Relaxed structures: RhPtCu6

In RhPtCu6, every Rh atom was replaced by Co or Ir. Each began in the structure of RhPtCu6, and the atoms and the lattice relaxed within its symmetry.

CoPtCu6 (P-6m2), spin-polarized, relaxed in PBEsol (VASP):
{"group": "P-6m2", "cell": {"a": 5.125, "c": 4.161}, "sites": [["Co", "1e", "2/3", "1/3", 0], ["Cu", "3j", 0.1626, 0.3253, 0], ["Cu", "3k", 0.3366, 0.1683, 0.5], ["Pt", "1d", "1/3", "2/3", 0.5]]}

IrPtCu6 (P-6m2), relaxed in PBEsol (VASP):
{"group": "P-6m2", "cell": {"a": 5.187, "c": 4.207}, "sites": [["Cu", "3j", 0.1629, 0.3257, 0], ["Cu", "3k", 0.333, 0.1665, 0.5], ["Ir", "1e", "2/3", "1/3", 0], ["Pt", "1d", "1/3", "2/3", 0.5]]}
